Relaxed structures: Mo2RhPt

One point defect at a time was put into Mo2RhPt: Mo vacancy (site 2 of 2); Pt-on-Rh antisite; Pt vacancy. The perfect cell has 32 atoms. Its lattice was held, and the atoms relaxed.

Mo2RhPt (Pmm2), relaxed in r2SCAN:
{"group": "Pmm2", "cell": {"a": 2.733, "b": 4.434, "c": 4.881}, "sites": [["Mo", "1a", 0, 0, 0.0004], ["Mo", "1b", 0, 0.5, 0.3329], ["Pt", "1d", 0.5, 0.5, 0.8317], ["Rh", "1c", 0.5, 0, 0.4951]]}

Mo2RhPt (Pmm2), relaxed in PBEsol:
{"group": "Pmm2", "cell": {"a": 2.72, "b": 4.412, "c": 4.849}, "sites": [["Mo", "1a", 0, 0, 0.9998], ["Mo", "1b", 0, 0.5, 0.3334], ["Pt", "1d", 0.5, 0.5, 0.8317], ["Rh", "1c", 0.5, 0, 0.4952]]}

A neutral Mo vacancy (site 2 of 2) in Mo2RhPt (Pmm2), 32-atom cell, relaxed in r2SCAN:
{"group": "Imm2", "cell": {"a": 8.868, "b": 10.931, "c": 9.763}, "sites": [["Mo", "2a", 0, 0, 0.0864], ["Mo", "2a", 0, 0, 0.5851], ["Mo", "2b", 0, 0.5, 0.5827], ["Mo", "4c", 0.2475, 0.5, 0.2419], ["Mo", "4c", 0.2489, 0.5, 0.7521], ["Mo", "4d", 0, 0.2512, 0.5828], ["Mo", "4d", 0, 0.2542, 0.0802], ["Mo", "8e", 0.249, 0.2505, 0.25], ["Pt", "4d", 0, 0.1244, 0.8332], ["Pt", "4d", 0, 0.1248, 0.3344], ["Pt", "4d", 0, 0.3748, 0.3345], ["Pt", "4d", 0, 0.3756, 0.834], ["Rh", "8e", 0.2483, 0.1242, 0.0032], ["Rh", "8e", 0.249, 0.3757, 0.0058]]}

A neutral Mo vacancy (site 2 of 2) in Mo2RhPt (Pmm2), 32-atom cell, relaxed in PBEsol:
{"group": "Imm2", "cell": {"a": 8.825, "b": 10.88, "c": 9.698}, "sites": [["Mo", "2a", 0, 0, 0.5825], ["Mo", "2b", 0, 0.5, 0.0859], ["Mo", "2b", 0, 0.5, 0.5844], ["Mo", "4c", 0.2468, 0, 0.2424], ["Mo", "4c", 0.2488, 0, 0.7523], ["Mo", "4d", 0, 0.2453, 0.0805], ["Mo", "4d", 0, 0.2489, 0.5825], ["Mo", "8e", 0.249, 0.2495, 0.2505], ["Pt", "4d", 0, 0.1244, 0.834], ["Pt", "4d", 0, 0.1253, 0.3349], ["Pt", "4d", 0, 0.3752, 0.3339], ["Pt", "4d", 0, 0.3756, 0.8331], ["Rh", "8e", 0.2482, 0.3758, 0.0033], ["Rh", "8e", 0.2497, 0.1245, 0.0054]]}

A neutral Pt-on-Rh antisite in Mo2RhPt (Pmm2), 32-atom cell, relaxed in r2SCAN:
{"group": "Imm2", "cell": {"a": 8.868, "b": 10.931, "c": 9.763}, "sites": [["Mo", "4d", 0, 0.1255, 0.9981], ["Mo", "4d", 0, 0.1257, 0.5009], ["Mo", "4d", 0, 0.3752, 0.0004], ["Mo", "4d", 0, 0.3753, 0.4997], ["Mo", "8e", 0.2478, 0.3736, 0.8342], ["Mo", "8e", 0.25, 0.1252, 0.8334], ["Pt", "2a", 0, 0, 0.2514], ["Pt", "4c", 0.2495, 0.5, 0.584], ["Pt", "4c", 0.2498, 0, 0.5844], ["Pt", "8e", 0.2498, 0.25, 0.5843], ["Rh", "2a", 0, 0, 0.752], ["Rh", "2b", 0, 0.5, 0.2527], ["Rh", "2b", 0, 0.5, 0.7521], ["Rh", "4d", 0, 0.2501, 0.752], ["Rh", "4d", 0, 0.2501, 0.2525]]}

A neutral Pt-on-Rh antisite in Mo2RhPt (Pmm2), 32-atom cell, relaxed in PBEsol:
{"group": "Imm2", "cell": {"a": 8.825, "b": 10.88, "c": 9.698}, "sites": [["Mo", "4d", 0, 0.1256, 0.9984], ["Mo", "4d", 0, 0.1257, 0.5012], ["Mo", "4d", 0, 0.3751, 0.0007], ["Mo", "4d", 0, 0.3752, 0.5], ["Mo", "8e", 0.2479, 0.3738, 0.8339], ["Mo", "8e", 0.25, 0.3749, 0.3331], ["Pt", "2a", 0, 0, 0.2515], ["Pt", "4c", 0.2495, 0.5, 0.584], ["Pt", "4c", 0.2499, 0, 0.5844], ["Pt", "8e", 0.2498, 0.25, 0.5843], ["Rh", "2a", 0, 0, 0.7519], ["Rh", "2b", 0, 0.5, 0.2526], ["Rh", "2b", 0, 0.5, 0.752], ["Rh", "4d", 0, 0.2501, 0.752], ["Rh", "4d", 0, 0.2501, 0.2524]]}

A neutral Pt vacancy in Mo2RhPt (Pmm2), 32-atom cell, relaxed in r2SCAN:
{"group": "Imm2", "cell": {"a": 8.868, "b": 10.931, "c": 9.763}, "sites": [["Mo", "4d", 0, 0.1242, 0.0855], ["Mo", "4d", 0, 0.1273, 0.583], ["Mo", "4d", 0, 0.3758, 0.5858], ["Mo", "4d", 0, 0.3786, 0.0786], ["Mo", "8e", 0.2442, 0.3772, 0.7541], ["Mo", "8e", 0.2492, 0.1255, 0.7491], ["Pt", "2a", 0, 0, 0.3339], ["Pt", "2a", 0, 0, 0.8344], ["Pt", "2b", 0, 0.5, 0.3332], ["Pt", "4d", 0, 0.2501, 0.3319], ["Pt", "4d", 0, 0.2506, 0.8343], ["Rh", "4c", 0.2491, 0.5, 0.999], ["Rh", "4c", 0.2494, 0, 0.0031], ["Rh", "8e", 0.2494, 0.2501, 0.0022]]}

A neutral Pt vacancy in Mo2RhPt (Pmm2), 32-atom cell, relaxed in PBEsol:
{"group": "Imm2", "cell": {"a": 8.825, "b": 10.88, "c": 9.698}, "sites": [["Mo", "4d", 0, 0.1247, 0.0851], ["Mo", "4d", 0, 0.127, 0.5829], ["Mo", "4d", 0, 0.3763, 0.5857], ["Mo", "4d", 0, 0.3783, 0.0781], ["Mo", "8e", 0.2445, 0.3774, 0.7541], ["Mo", "8e", 0.2494, 0.1256, 0.7494], ["Pt", "2a", 0, 0, 0.3336], ["Pt", "2a", 0, 0, 0.8342], ["Pt", "2b", 0, 0.5, 0.3332], ["Pt", "4d", 0, 0.2502, 0.3321], ["Pt", "4d", 0, 0.2504, 0.8342], ["Rh", "4c", 0.2493, 0, 0.003], ["Rh", "4c", 0.2497, 0.5, 0.9997], ["Rh", "8e", 0.2495, 0.2502, 0.0022]]}
